Relaxed structures: Sc4AlN5

Biaxial strain was applied to Sc4AlN5 in the (0001) plane. Positive strain is tensile. Indices refer to the conventional cell of the ordered crystal (R-3m). On the cubic axes of the simpler crystal in which Sc and Al aren't told apart, (0001) is of the type {111}. The atoms and the rest of the lattice relaxed, so that the only stress is the imposed one.

Sc4AlN5 (R-3m), -1.2% biaxial strain in the (0001) plane, relaxed in PBE (Quantum ESPRESSO):
{"group": "R-3m", "cell": {"a": 3.1, "c": 38.436}, "sites": [["Al", "3a", 0, 0, 0], ["N", "3b", 0, 0, 0.5], ["N", "6c", 0, 0, 0.0981], ["N", "6c", 0, 0, 0.3038], ["Sc", "6c", 0, 0, 0.2009], ["Sc", "6c", 0, 0, 0.3971]]}

Sc4AlN5 (R-3m), -2.4% biaxial strain in the (0001) plane, relaxed in PBE (Quantum ESPRESSO):
{"group": "R-3m", "cell": {"a": 3.062, "c": 38.618}, "sites": [["Al", "3a", 0, 0, 0], ["N", "3b", 0, 0, 0.5], ["N", "6c", 0, 0, 0.0981], ["N", "6c", 0, 0, 0.3039], ["Sc", "6c", 0, 0, 0.201], ["Sc", "6c", 0, 0, 0.3971]]}

Sc4AlN5 (R-3m), -3.6% biaxial strain in the (0001) plane, relaxed in PBE (Quantum ESPRESSO):
{"group": "R-3m", "cell": {"a": 3.024, "c": 38.804}, "sites": [["Al", "3a", 0, 0, 0], ["N", "3b", 0, 0, 0.5], ["N", "6c", 0, 0, 0.0981], ["N", "6c", 0, 0, 0.304], ["Sc", "6c", 0, 0, 0.201], ["Sc", "6c", 0, 0, 0.397]]}

Sc4AlN5 (R-3m), -3.6% biaxial strain in the (0001) plane, other dimensions held, relaxed in PBE (Quantum ESPRESSO):
{"group": "R-3m", "cell": {"a": 3.024, "c": 38.256}, "sites": [["Al", "3a", 0, 0, 0], ["N", "3b", 0, 0, 0.5], ["N", "6c", 0, 0, 0.098], ["N", "6c", 0, 0, 0.304], ["Sc", "6c", 0, 0, 0.201], ["Sc", "6c", 0, 0, 0.397]]}
